Relaxed structures: Hf4PdCu

In Hf4PdCu, every Pd atom was replaced by Zn, Ag or Pt. Each began in the structure of Hf4PdCu, and the atoms and the lattice relaxed within its symmetry.

Hf4PdCu (P4/mmm), relaxed in vdW-DF-cx (VASP):
{"group": "P4/mmm", "cell": {"a": 3.183, "c": 10.957}, "sites": [["Cu", "1d", 0.5, 0.5, 0.5], ["Hf", "2g", 0, 0, 0.3454], ["Hf", "2h", 0.5, 0.5, 0.1602], ["Pd", "1a", 0, 0, 0]]}

Hf4PdCu (P4/mmm), relaxed in LAK (VASP):
{"group": "P4/mmm", "cell": {"a": 3.236, "c": 11.315}, "sites": [["Cu", "1d", 0.5, 0.5, 0.5], ["Hf", "2g", 0, 0, 0.3449], ["Hf", "2h", 0.5, 0.5, 0.1615], ["Pd", "1a", 0, 0, 0]]}

Hf4PdCu (P4/mmm), relaxed in TM (VASP):
{"group": "P4/mmm", "cell": {"a": 3.188, "c": 10.954}, "sites": [["Cu", "1d", 0.5, 0.5, 0.5], ["Hf", "2g", 0, 0, 0.3461], ["Hf", "2h", 0.5, 0.5, 0.1604], ["Pd", "1a", 0, 0, 0]]}

Hf4PdCu (P4/mmm), relaxed in HSE06 (our DFT code):
{"group": "P4/mmm", "cell": {"a": 3.185, "c": 11.379}, "sites": [["Cu", "1d", 0.5, 0.5, 0.5], ["Hf", "2g", 0, 0, 0.3439], ["Hf", "2h", 0.5, 0.5, 0.1616], ["Pd", "1a", 0, 0, 0]]}

Hf4ZnCu (P4/mmm), relaxed in vdW-DF-cx (VASP):
{"group": "P4/mmm", "cell": {"a": 3.166, "c": 11.147}, "sites": [["Cu", "1d", 0.5, 0.5, 0.5], ["Hf", "2g", 0, 0, 0.3467], ["Hf", "2h", 0.5, 0.5, 0.161], ["Zn", "1a", 0, 0, 0]]}

Hf4ZnCu (P4/mmm), relaxed in LAK (VASP):
{"group": "P4/mmm", "cell": {"a": 3.229, "c": 11.406}, "sites": [["Cu", "1d", 0.5, 0.5, 0.5], ["Hf", "2g", 0, 0, 0.3454], ["Hf", "2h", 0.5, 0.5, 0.1614], ["Zn", "1a", 0, 0, 0]]}

Hf4ZnCu (P4/mmm), relaxed in TM (VASP):
{"group": "P4/mmm", "cell": {"a": 3.168, "c": 11.16}, "sites": [["Cu", "1d", 0.5, 0.5, 0.5], ["Hf", "2g", 0, 0, 0.3468], ["Hf", "2h", 0.5, 0.5, 0.1602], ["Zn", "1a", 0, 0, 0]]}

Hf4ZnCu (P4/mmm), relaxed in HSE06 (our DFT code):
{"group": "P4/mmm", "cell": {"a": 3.201, "c": 11.4}, "sites": [["Cu", "1d", 0.5, 0.5, 0.5], ["Hf", "2g", 0, 0, 0.3445], ["Hf", "2h", 0.5, 0.5, 0.1619], ["Zn", "1a", 0, 0, 0]]}

Hf4AgCu (P4/mmm), relaxed in PBEsol (our DFT code):
{"group": "P4/mmm", "cell": {"a": 3.158, "c": 11.425}, "sites": [["Ag", "1a", 0, 0, 0], ["Cu", "1d", 0.5, 0.5, 0.5], ["Hf", "2g", 0, 0, 0.3509], ["Hf", "2h", 0.5, 0.5, 0.1717]]}

Hf4AgCu (P4/mmm), relaxed in vdW-DF-cx (VASP):
{"group": "P4/mmm", "cell": {"a": 3.161, "c": 11.419}, "sites": [["Ag", "1a", 0, 0, 0], ["Cu", "1d", 0.5, 0.5, 0.5], ["Hf", "2g", 0, 0, 0.3505], ["Hf", "2h", 0.5, 0.5, 0.1714]]}

Hf4AgCu (P4/mmm), relaxed in LAK (VASP):
{"group": "P4/mmm", "cell": {"a": 3.219, "c": 11.831}, "sites": [["Ag", "1a", 0, 0, 0], ["Cu", "1d", 0.5, 0.5, 0.5], ["Hf", "2g", 0, 0, 0.3503], ["Hf", "2h", 0.5, 0.5, 0.1745]]}

Hf4AgCu (P4/mmm), relaxed in TM (VASP):
{"group": "P4/mmm", "cell": {"a": 3.163, "c": 11.443}, "sites": [["Ag", "1a", 0, 0, 0], ["Cu", "1d", 0.5, 0.5, 0.5], ["Hf", "2g", 0, 0, 0.351], ["Hf", "2h", 0.5, 0.5, 0.1715]]}

Hf4AgCu (P4/mmm), relaxed in HSE06 (our DFT code):
{"group": "P4/mmm", "cell": {"a": 3.198, "c": 11.68}, "sites": [["Ag", "1a", 0, 0, 0], ["Cu", "1d", 0.5, 0.5, 0.5], ["Hf", "2g", 0, 0, 0.3483], ["Hf", "2h", 0.5, 0.5, 0.172]]}

Hf4PtCu (P4/mmm), relaxed in PBEsol (our DFT code):
{"group": "P4/mmm", "cell": {"a": 3.223, "c": 10.704}, "sites": [["Cu", "1d", 0.5, 0.5, 0.5], ["Hf", "2g", 0, 0, 0.3448], ["Hf", "2h", 0.5, 0.5, 0.1577], ["Pt", "1a", 0, 0, 0]]}

Hf4PtCu (P4/mmm), relaxed in vdW-DF-cx (VASP):
{"group": "P4/mmm", "cell": {"a": 3.227, "c": 10.707}, "sites": [["Cu", "1d", 0.5, 0.5, 0.5], ["Hf", "2g", 0, 0, 0.3445], ["Hf", "2h", 0.5, 0.5, 0.1577], ["Pt", "1a", 0, 0, 0]]}

Hf4PtCu (P4/mmm), relaxed in LAK (VASP):
{"group": "P4/mmm", "cell": {"a": 3.28, "c": 10.976}, "sites": [["Cu", "1d", 0.5, 0.5, 0.5], ["Hf", "2g", 0, 0, 0.3429], ["Hf", "2h", 0.5, 0.5, 0.1563], ["Pt", "1a", 0, 0, 0]]}

Hf4PtCu (P4/mmm), relaxed in TM (VASP):
{"group": "P4/mmm", "cell": {"a": 3.227, "c": 10.703}, "sites": [["Cu", "1d", 0.5, 0.5, 0.5], ["Hf", "2g", 0, 0, 0.3449], ["Hf", "2h", 0.5, 0.5, 0.1576], ["Pt", "1a", 0, 0, 0]]}

Hf4PtCu (P4/mmm), relaxed in HSE06 (our DFT code):
{"group": "P4/mmm", "cell": {"a": 3.25, "c": 10.946}, "sites": [["Cu", "1d", 0.5, 0.5, 0.5], ["Hf", "2g", 0, 0, 0.3415], ["Hf", "2h", 0.5, 0.5, 0.1563], ["Pt", "1a", 0, 0, 0]]}
